Relaxed structures: Mn3Co4Pt

In Mn3Co4Pt, one Co atom in 16 (site 2 of 3) was replaced by Fe, Ru or Ir. All runs used one cell of 32 atoms, in which the atoms and the lattice relaxed.

Fe substituting for Co (site 2 of 3) in Mn3Co4Pt (P-4m2), 1 in 16, spin-polarized, relaxed in PBEsol (doubtful):
{"group": "I-4m2", "cell": {"a": 7.163, "c": 14.142}, "sites": [["Co", "2b", 0, 0, 0.5], ["Co", "4f", 0, 0.5, 0.0001], ["Co", "8g", 0.2493, 0.2493, 0.5], ["Co", "8i", 0, 0.2507, 0.1163], ["Co", "8i", 0, 0.2507, 0.6165], ["Fe", "2a", 0, 0, 0], ["Mn", "2c", 0, 0.5, 0.25], ["Mn", "2d", 0, 0.5, 0.75], ["Mn", "4e", 0, 0, 0.2493], ["Mn", "8i", 0, 0.2489, 0.3811], ["Mn", "8i", 0, 0.2506, 0.881], ["Pt", "8h", 0.2499, 0.2501, 0.75]]}

Fe substituting for Co (site 2 of 3) in Mn3Co4Pt (P-4m2), 1 in 16, spin-polarized, relaxed in r2SCAN (doubtful):
{"group": "I-4m2", "cell": {"a": 7.337, "c": 14.81}, "sites": [["Co", "2b", 0, 0, 0.5], ["Co", "4f", 0, 0.5, 0.502], ["Co", "8g", 0.2468, 0.2468, 0], ["Co", "8i", 0, 0.2463, 0.6139], ["Co", "8i", 0, 0.2467, 0.1166], ["Fe", "2a", 0, 0, 0], ["Mn", "2c", 0, 0.5, 0.25], ["Mn", "2d", 0, 0.5, 0.75], ["Mn", "4e", 0, 0, 0.2524], ["Mn", "8i", 0, 0.2501, 0.882], ["Mn", "8i", 0, 0.2557, 0.3831], ["Pt", "8h", 0.2499, 0.2501, 0.75]]}

Ru substituting for Co (site 2 of 3) in Mn3Co4Pt (P-4m2), 1 in 16, spin-polarized, relaxed in PBEsol (doubtful):
{"group": "I-4m2", "cell": {"a": 7.177, "c": 14.195}, "sites": [["Co", "2b", 0, 0, 0.5], ["Co", "4f", 0, 0.5, 0.5003], ["Co", "8g", 0.2468, 0.2468, 0.5], ["Co", "8i", 0, 0.2502, 0.6168], ["Co", "8i", 0, 0.2559, 0.1177], ["Mn", "2c", 0, 0.5, 0.25], ["Mn", "2d", 0, 0.5, 0.75], ["Mn", "4e", 0, 0, 0.2496], ["Mn", "8i", 0, 0.2488, 0.3808], ["Mn", "8i", 0, 0.2531, 0.8805], ["Pt", "8h", 0.2498, 0.2502, 0.75], ["Ru", "2a", 0, 0, 0]]}

Ru substituting for Co (site 2 of 3) in Mn3Co4Pt (P-4m2), 1 in 16, spin-polarized, relaxed in r2SCAN (doubtful):
{"group": "I-4m2", "cell": {"a": 7.348, "c": 14.903}, "sites": [["Co", "2b", 0, 0, 0.5], ["Co", "4f", 0, 0.5, 0.5022], ["Co", "8g", 0.2435, 0.2435, 0], ["Co", "8i", 0, 0.2517, 0.6135], ["Co", "8i", 0, 0.2591, 0.1176], ["Mn", "2c", 0, 0.5, 0.25], ["Mn", "2d", 0, 0.5, 0.75], ["Mn", "4e", 0, 0, 0.2509], ["Mn", "8i", 0, 0.2504, 0.3834], ["Mn", "8i", 0, 0.252, 0.8793], ["Pt", "8h", 0.2497, 0.2503, 0.25], ["Ru", "2a", 0, 0, 0]]}

Ir substituting for Co (site 2 of 3) in Mn3Co4Pt (P-4m2), 1 in 16, spin-polarized, relaxed in PBEsol (doubtful):
{"group": "I-4m2", "cell": {"a": 7.176, "c": 14.234}, "sites": [["Co", "2b", 0, 0, 0.5], ["Co", "4f", 0, 0.5, 0.5004], ["Co", "8g", 0.247, 0.247, 0.5], ["Co", "8i", 0, 0.2501, 0.6167], ["Co", "8i", 0, 0.2567, 0.1183], ["Ir", "2a", 0, 0, 0], ["Mn", "2c", 0, 0.5, 0.25], ["Mn", "2d", 0, 0.5, 0.75], ["Mn", "4e", 0, 0, 0.2506], ["Mn", "8i", 0, 0.2494, 0.3809], ["Mn", "8i", 0, 0.2542, 0.8798], ["Pt", "8h", 0.2499, 0.2501, 0.75]]}

Ir substituting for Co (site 2 of 3) in Mn3Co4Pt (P-4m2), 1 in 16, spin-polarized, relaxed in r2SCAN (doubtful):
{"group": "I-4m2", "cell": {"a": 7.309, "c": 15.206}, "sites": [["Co", "2b", 0, 0, 0.5], ["Co", "4f", 0, 0.5, 0.0018], ["Co", "8g", 0.2447, 0.2447, 0.5], ["Co", "8i", 0, 0.244, 0.6153], ["Co", "8i", 0, 0.2509, 0.1181], ["Ir", "2a", 0, 0, 0], ["Mn", "2c", 0, 0.5, 0.25], ["Mn", "2d", 0, 0.5, 0.75], ["Mn", "4e", 0, 0, 0.2486], ["Mn", "8i", 0, 0.2528, 0.3791], ["Mn", "8i", 0, 0.2575, 0.8793], ["Pt", "8h", 0.2495, 0.2505, 0.75]]}
